Relaxed structures: Mg2Sc6CO

In Mg2Sc6CO, one Mg atom in 6 was replaced by Zn or Cd. All runs used one cell of 30 atoms, in which the atoms and the lattice relaxed.

Mg2Sc6CO (Fm-3m), relaxed in r2SCAN (our DFT code):
{"group": "Fm-3m", "cell": {"a": 9.098}, "sites": [["C", "4a", 0, 0, 0], ["Mg", "8c", 0.25, 0.25, 0.25], ["O", "4b", 0, 0, 0.5], ["Sc", "24e", 0, 0, 0.2487]]}

Mg2Sc6CO (Fm-3m), relaxed in vdW-DF2 (VASP):
{"group": "Fm-3m", "cell": {"a": 9.191}, "sites": [["C", "4a", 0, 0, 0], ["Mg", "8c", 0.25, 0.25, 0.25], ["O", "4b", 0, 0, 0.5], ["Sc", "24e", 0, 0, 0.2486]]}

Mg2Sc6CO (started in Fm-3m), relaxed in r2SCAN+SOC (our DFT code):
{"group": "I4/mmm", "cell": {"a": 6.433, "c": 9.099}, "sites": [["C", "2a", 0, 0, 0], ["Mg", "4d", 0, 0.5, 0.25], ["O", "2b", 0, 0, 0.5], ["Sc", "4e", 0, 0, 0.2487], ["Sc", "8h", 0.2487, 0.2487, 0]]}

Mg2Sc6CO (Fm-3m), relaxed in HSE06 (our DFT code):
{"group": "Fm-3m", "cell": {"a": 9.093}, "sites": [["C", "4a", 0, 0, 0], ["Mg", "8c", 0.25, 0.25, 0.25], ["O", "4b", 0, 0, 0.5], ["Sc", "24e", 0, 0, 0.2485]]}

Zn substituting for Mg in Mg2Sc6CO (Fm-3m), 1 in 6, relaxed in r2SCAN (our DFT code):
{"group": "I-4m2", "cell": {"a": 6.399, "c": 27.195}, "sites": [["C", "2d", 0, 0.5, 0.75], ["C", "4f", 0, 0.5, 0.0827], ["Mg", "2a", 0, 0, 0], ["Mg", "4e", 0, 0, 0.1653], ["Mg", "4e", 0, 0, 0.3339], ["O", "2c", 0, 0.5, 0.25], ["O", "4f", 0, 0.5, 0.5822], ["Sc", "4f", 0, 0.5, 0.0005], ["Sc", "4f", 0, 0.5, 0.1654], ["Sc", "4f", 0, 0.5, 0.6663], ["Sc", "8h", 0.2489, 0.2511, 0.75], ["Sc", "16j", 0.2456, 0.2482, 0.419], ["Zn", "2b", 0, 0, 0.5]]}

Zn substituting for Mg in Mg2Sc6CO (Fm-3m), 1 in 6, relaxed in PBEsol (our DFT code):
{"group": "I-4m2", "cell": {"a": 6.346, "c": 26.947}, "sites": [["C", "2d", 0, 0.5, 0.75], ["C", "4f", 0, 0.5, 0.0828], ["Mg", "2a", 0, 0, 0], ["Mg", "4e", 0, 0, 0.1652], ["Mg", "4e", 0, 0, 0.3339], ["O", "2c", 0, 0.5, 0.25], ["O", "4f", 0, 0.5, 0.5822], ["Sc", "4f", 0, 0.5, 0.0004], ["Sc", "4f", 0, 0.5, 0.1655], ["Sc", "4f", 0, 0.5, 0.6663], ["Sc", "8h", 0.249, 0.251, 0.75], ["Sc", "16j", 0.2455, 0.248, 0.4192], ["Zn", "2b", 0, 0, 0.5]]}

Zn substituting for Mg in Mg2Sc6CO (Fm-3m), 1 in 6, relaxed in vdW-DF2 (VASP):
{"group": "I-4m2", "cell": {"a": 6.475, "c": 27.487}, "sites": [["C", "2d", 0, 0.5, 0.75], ["C", "4f", 0, 0.5, 0.0829], ["Mg", "2a", 0, 0, 0], ["Mg", "4e", 0, 0, 0.1656], ["Mg", "4e", 0, 0, 0.3338], ["O", "2c", 0, 0.5, 0.25], ["O", "4f", 0, 0.5, 0.5824], ["Sc", "4f", 0, 0.5, 0.0005], ["Sc", "4f", 0, 0.5, 0.1656], ["Sc", "4f", 0, 0.5, 0.6665], ["Sc", "8h", 0.2487, 0.2513, 0.75], ["Sc", "16j", 0.2464, 0.2493, 0.4184], ["Zn", "2b", 0, 0, 0.5]]}

Zn substituting for Mg in Mg2Sc6CO (Fm-3m), 1 in 6, relaxed in r2SCAN+SOC (our DFT code):
{"group": "I-4m2", "cell": {"a": 6.399, "c": 27.196}, "sites": [["C", "2d", 0, 0.5, 0.75], ["C", "4f", 0, 0.5, 0.0827], ["Mg", "2a", 0, 0, 0], ["Mg", "4e", 0, 0, 0.1653], ["Mg", "4e", 0, 0, 0.3339], ["O", "2c", 0, 0.5, 0.25], ["O", "4f", 0, 0.5, 0.5822], ["Sc", "4f", 0, 0.5, 0.0005], ["Sc", "4f", 0, 0.5, 0.1654], ["Sc", "4f", 0, 0.5, 0.6664], ["Sc", "8h", 0.2489, 0.2511, 0.75], ["Sc", "16j", 0.2456, 0.2483, 0.419], ["Zn", "2b", 0, 0, 0.5]]}

Zn substituting for Mg in Mg2Sc6CO (Fm-3m), 1 in 6, relaxed in HSE06 (our DFT code):
{"group": "I-4m2", "cell": {"a": 6.4, "c": 27.178}, "sites": [["C", "2d", 0, 0.5, 0.75], ["C", "4f", 0, 0.5, 0.0828], ["Mg", "2a", 0, 0, 0], ["Mg", "4e", 0, 0, 0.1656], ["Mg", "4e", 0, 0, 0.3338], ["O", "2c", 0, 0.5, 0.25], ["O", "4f", 0, 0.5, 0.5823], ["Sc", "4f", 0, 0.5, 0.0005], ["Sc", "4f", 0, 0.5, 0.1655], ["Sc", "4f", 0, 0.5, 0.6665], ["Sc", "8h", 0.2487, 0.2513, 0.75], ["Sc", "16j", 0.2458, 0.2489, 0.4186], ["Zn", "2b", 0, 0, 0.5]]}

Cd substituting for Mg in Mg2Sc6CO (Fm-3m), 1 in 6, relaxed in r2SCAN (our DFT code):
{"group": "I-4m2", "cell": {"a": 6.416, "c": 27.261}, "sites": [["C", "2d", 0, 0.5, 0.75], ["C", "4f", 0, 0.5, 0.0831], ["Cd", "2b", 0, 0, 0.5], ["Mg", "2a", 0, 0, 0], ["Mg", "4e", 0, 0, 0.166], ["Mg", "4e", 0, 0, 0.3336], ["O", "2c", 0, 0.5, 0.25], ["O", "4f", 0, 0.5, 0.5826], ["Sc", "4f", 0, 0.5, 0.0006], ["Sc", "4f", 0, 0.5, 0.1658], ["Sc", "4f", 0, 0.5, 0.6667], ["Sc", "8h", 0.2488, 0.2512, 0.75], ["Sc", "16j", 0.2473, 0.2501, 0.4179]]}

Cd substituting for Mg in Mg2Sc6CO (Fm-3m), 1 in 6, relaxed in PBEsol (our DFT code):
{"group": "I-4m2", "cell": {"a": 6.362, "c": 27.015}, "sites": [["C", "2d", 0, 0.5, 0.75], ["C", "4f", 0, 0.5, 0.0832], ["Cd", "2b", 0, 0, 0.5], ["Mg", "2a", 0, 0, 0], ["Mg", "4e", 0, 0, 0.1659], ["Mg", "4e", 0, 0, 0.3335], ["O", "2c", 0, 0.5, 0.25], ["O", "4f", 0, 0.5, 0.5826], ["Sc", "4f", 0, 0.5, 0.0005], ["Sc", "4f", 0, 0.5, 0.1659], ["Sc", "4f", 0, 0.5, 0.6666], ["Sc", "8h", 0.2489, 0.2511, 0.75], ["Sc", "16j", 0.2473, 0.2498, 0.418]]}

Cd substituting for Mg in Mg2Sc6CO (Fm-3m), 1 in 6, relaxed in vdW-DF2 (VASP):
{"group": "I-4m2", "cell": {"a": 6.493, "c": 27.557}, "sites": [["C", "2d", 0, 0.5, 0.75], ["C", "4f", 0, 0.5, 0.0834], ["Cd", "2b", 0, 0, 0.5], ["Mg", "2a", 0, 0, 0], ["Mg", "4e", 0, 0, 0.1664], ["Mg", "4e", 0, 0, 0.3334], ["O", "2c", 0, 0.5, 0.25], ["O", "4f", 0, 0.5, 0.5828], ["Sc", "4f", 0, 0.5, 0.0007], ["Sc", "4f", 0, 0.5, 0.1661], ["Sc", "4f", 0, 0.5, 0.6669], ["Sc", "8h", 0.2486, 0.2514, 0.75], ["Sc", "16j", 0.2483, 0.2512, 0.4172]]}

Cd substituting for Mg in Mg2Sc6CO (Fm-3m), 1 in 6, relaxed in r2SCAN+SOC (our DFT code):
{"group": "I-4m2", "cell": {"a": 6.416, "c": 27.26}, "sites": [["C", "2d", 0, 0.5, 0.75], ["C", "4f", 0, 0.5, 0.0831], ["Cd", "2b", 0, 0, 0.5], ["Mg", "2a", 0, 0, 0], ["Mg", "4e", 0, 0, 0.166], ["Mg", "4e", 0, 0, 0.3336], ["O", "2c", 0, 0.5, 0.25], ["O", "4f", 0, 0.5, 0.5826], ["Sc", "4f", 0, 0.5, 0.0006], ["Sc", "4f", 0, 0.5, 0.1658], ["Sc", "4f", 0, 0.5, 0.6667], ["Sc", "8h", 0.2488, 0.2512, 0.75], ["Sc", "16j", 0.2473, 0.2501, 0.4179]]}

Cd substituting for Mg in Mg2Sc6CO (Fm-3m), 1 in 6, relaxed in HSE06 (our DFT code):
{"group": "I-4m2", "cell": {"a": 6.415, "c": 27.238}, "sites": [["C", "2d", 0, 0.5, 0.75], ["C", "4f", 0, 0.5, 0.0832], ["Cd", "2b", 0, 0, 0.5], ["Mg", "2a", 0, 0, 0], ["Mg", "4e", 0, 0, 0.1661], ["Mg", "4e", 0, 0, 0.3335], ["O", "2c", 0, 0.5, 0.25], ["O", "4f", 0, 0.5, 0.5827], ["Sc", "4f", 0, 0.5, 0.0007], ["Sc", "4f", 0, 0.5, 0.1658], ["Sc", "4f", 0, 0.5, 0.6668], ["Sc", "8h", 0.2486, 0.2514, 0.75], ["Sc", "16j", 0.2472, 0.2505, 0.4176]]}
